Relaxed structures: MoTaS2Se2

One point defect at a time was put into MoTaS2Se2: S vacancy; Ta interstitial. The perfect cell has 24 atoms. Its lattice was held, and the atoms relaxed.

A neutral S vacancy in MoTaS2Se2 (P-6m2), 24-atom cell, relaxed in r2SCAN+D3(BJ) (VASP):
{"group": "P3m1", "cell": {"a": 6.625, "c": 12.582}, "sites": [["Mo", "1a", 0, 0, 0.0006], ["Mo", "3d", 0.0001, 0.5, 0.0005], ["S", "1a", 0, 0, 0.5887], ["S", "3d", 0.0009, 0.5004, 0.6303], ["S", "3d", 0.005, 0.5025, 0.3755], ["Se", "1b", "1/3", "2/3", 0.1318], ["Se", "1b", "1/3", "2/3", 0.8693], ["Se", "3d", 0.3327, 0.1663, 0.8692], ["Se", "3d", 0.3331, 0.1665, 0.1319], ["Ta", "1b", "1/3", "2/3", 0.5031], ["Ta", "3d", 0.3684, 0.1842, 0.5032]]}

A neutral S vacancy in MoTaS2Se2 (P-6m2), 24-atom cell, relaxed in rev-vdW-DF2 (VASP):
{"group": "P3m1", "cell": {"a": 6.621, "c": 12.563}, "sites": [["Mo", "1a", 0, 0, 0.0001], ["Mo", "3d", 0, 0.5, 0.9998], ["S", "1a", 0, 0, 0.5931], ["S", "3d", 0.0003, 0.5002, 0.6319], ["S", "3d", 0.0054, 0.5027, 0.3745], ["Se", "1b", "1/3", "2/3", 0.1329], ["Se", "1b", "1/3", "2/3", 0.867], ["Se", "3d", 0.3325, 0.1662, 0.8668], ["Se", "3d", 0.3332, 0.1666, 0.1331], ["Ta", "1b", "1/3", "2/3", 0.5037], ["Ta", "3d", 0.3665, 0.1833, 0.5033]]}

A neutral Ta interstitial in MoTaS2Se2 (P-6m2), 24-atom cell, relaxed in r2SCAN+D3(BJ) (VASP):
{"group": "P3m1", "cell": {"a": 6.625, "c": 12.582}, "sites": [["Mo", "1a", 0, 0, 0.0004], ["Mo", "3d", 0.0008, 0.5004, 0.0032], ["S", "1a", 0, 0, 0.3802], ["S", "1a", 0, 0, 0.6296], ["S", "3d", 0.0276, 0.5138, 0.626], ["S", "3d", 0.5031, 0.0062, 0.376], ["Se", "1b", "1/3", "2/3", 0.1359], ["Se", "1b", "1/3", "2/3", 0.8724], ["Se", "3d", 0.3294, 0.1647, 0.1335], ["Se", "3d", 0.3458, 0.1729, 0.868], ["Ta", "1b", "1/3", "2/3", 0.4927], ["Ta", "1c", "2/3", "1/3", 0.7022], ["Ta", "3d", 0.3301, 0.1651, 0.5042]]}

A neutral Ta interstitial in MoTaS2Se2 (P-6m2), 24-atom cell, relaxed in rev-vdW-DF2 (VASP):
{"group": "P3m1", "cell": {"a": 6.621, "c": 12.563}, "sites": [["Mo", "1a", 0, 0, 0.0015], ["Mo", "3d", 0.001, 0.5005, 0.004], ["S", "1a", 0, 0, 0.3783], ["S", "1a", 0, 0, 0.6309], ["S", "3d", 0.03, 0.515, 0.6259], ["S", "3d", 0.5037, 0.0073, 0.3735], ["Se", "1b", "1/3", "2/3", 0.1385], ["Se", "1b", "1/3", "2/3", 0.8709], ["Se", "3d", 0.3298, 0.1649, 0.1364], ["Se", "3d", 0.3442, 0.1721, 0.8673], ["Ta", "1b", "1/3", "2/3", 0.4908], ["Ta", "1c", "2/3", "1/3", 0.7022], ["Ta", "3d", 0.3304, 0.1652, 0.5038]]}
